Relaxed structures: SrMgGaGe2

Films of SrMgGaGe2 with (100) faces were cut to different thicknesses. Each has the bulk's composition, and bare surfaces. The in-plane lattice was held at the bulk's, and all atoms relaxed.

The (100) surface of SrMgGaGe2 (I-4m2), 4.3 Å film, relaxed in PBEsol:
10
Lattice="11.8292 0 0 0 4.3085 0 0 0 15.154" pbc="T T F"
Mg 2.674 0 6.011
Sr 6.292 2.154 6.4
Ge 1.176 2.154 6.577
Ga 9 0 6.688
Ge 10.431 2.154 7.079
Ge 4.517 0 8.075
Ga 3.085 2.154 8.466
Ge 7.091 0 8.577
Sr 0.378 0 8.754
Mg 8.588 2.154 9.143

The (100) surface of SrMgGaGe2 (I-4m2), 6.5 Å film, relaxed in PBEsol:
15
Lattice="11.8292 0 0 0 4.3085 0 0 0 17.3079" pbc="T T F"
Mg 2.707 0 6.338
Ge 1.19 2.154 6.317
Ge 10.522 2.154 6.34
Ga 9.09 0 6.397
Sr 6.146 2.154 6.763
Sr 0.026 0 8.654
Ge 4.216 0 8.654
Ge 7.574 0 8.654
Ga 2.512 2.154 8.654
Mg 9.168 2.154 8.654
Sr 6.146 2.154 10.545
Ga 9.09 0 10.911
Mg 2.707 0 10.97
Ge 1.19 2.154 10.991
Ge 10.522 2.154 10.967

The (100) surface of SrMgGaGe2 (I-4m2), 8.6 Å film, relaxed in PBEsol:
20
Lattice="11.8292 0 0 0 4.3085 0 0 0 19.4619" pbc="T T F"
Mg 2.634 0 6.34
Ge 1.122 2.154 6.39
Ga 9.013 0 6.455
Sr 6.425 2.154 6.54
Ge 10.417 2.154 6.564
Ge 4.576 0 8.288
Ga 2.77 2.154 8.478
Ge 7.315 0 8.674
Sr 11.809 0 8.733
Mg 8.979 2.154 8.906
Mg 3.065 0 10.556
Sr 5.895 2.154 10.729
Ge 1.4 2.154 10.788
Ga 8.685 0 10.984
Ge 10.491 2.154 11.174
Sr 0.511 0 12.922
Ge 4.503 0 12.898
Ga 3.098 2.154 13.007
Ge 7.037 0 13.072
Mg 8.548 2.154 13.122
